Relaxed structures: HfZrSnSe6

In HfZrSnSe6, every Se atom was replaced by S or Te. Each began in the structure of HfZrSnSe6, and the atoms and the lattice relaxed within its symmetry.

HfZrSnS6 (P3m1), held on the lattice of HfZrSnSe6, relaxed in PBE+D3(BJ) (VASP):
{"group": "P3m1", "cell": {"a": 3.762, "c": 18.199}, "sites": [["Hf", "1a", 0, 0, 0.3305], ["S", "1b", "1/3", "2/3", 0.2543], ["S", "1b", "1/3", "2/3", 0.5881], ["S", "1b", "1/3", "2/3", 0.9241], ["S", "1c", "2/3", "1/3", 0.0789], ["S", "1c", "2/3", "1/3", 0.4066], ["S", "1c", "2/3", "1/3", 0.7479], ["Sn", "1a", 0, 0, 0.668], ["Zr", "1a", 0, 0, 0.0016]]}
